Monoclinic CdInS2Br from first principles

CdInS2Br was derived from CdBiS2Br (C2/m) by replacing Bi by In.

How was it computed?
r2SCAN: meta-GGA DFT (VASP), gave the structure
HSE06@PBE: hybrid DFT (GPAW), at the r2SCAN geometry
PBE: plane-wave DFT (GPAW), relaxed for itself

Computing times, on virtual CPUs of a shared server
Method | k-points | One run
r2SCAN (VASP) | 7×7×3 | not given
PBE (GPAW) | 7×7×3 | 2.7 min on 8 CPUs
r2SCAN+D3(BJ) (VASP) | 7×7×3 | not given
HSE06@PBE (GPAW) | 4×4×2 | 7.4 min on 4 CPUs
One run is the wall time to compute the 10-atom cell from scratch, at fixed geometry with those k-points, plus any analysis of its bands, orbitals and charges, which differs between methods.

An atom moved by 1.4 Å as the cell relaxed, so its bonds may not be those that it was built with. The cell's proportions changed by 46% as it relaxed. The HSE06@PBE k-mesh misses a band edge, which was reached by a step of 0.08 eV along the r2SCAN bands. The formation energy's elemental references include the Br2 molecule and the S8 molecule.

Where are the atoms?
The crystal is monoclinic (C2/m). Its primitive cell in fractional coordinates:
a, b, c = 6.771, 6.771, 10.671 Å; α, β, γ = 112.43°, 112.43°, 32.99°
S 0.3295 0.3295 0.4167
S 0.9755 0.9755 0.7367
S 0.6705 0.6705 0.5833
S 0.0245 0.0245 0.2633
Br 0.3302 0.3302 0.9214
Br 0.6698 0.6698 0.0786
Cd 0 0 0.5
Cd 0 0 0
In 0.3327 0.3327 0.661
In 0.6673 0.6673 0.339

What does the calculation predict?
Method | Band gap (eV) | Formation energy (eV/atom) | Volume per atom (Å³) | Harmonic-mean electron mass (m_e)
r2SCAN | 1.83 | −0.859 | 24.44 | 0.480
HSE06@PBE | 2.25 | n/a | n/a | n/a
PBE | 1.41 | −0.662 | 25.27 | 0.189

In r2SCAN the gap is indirect; the valence edge is mainly S p; the conduction edge is mainly Cd s and In s.

What is known of its stability?
At 0 K, local-orbital PBE in the program SIESTA finds no imaginary vibration at the zone centre.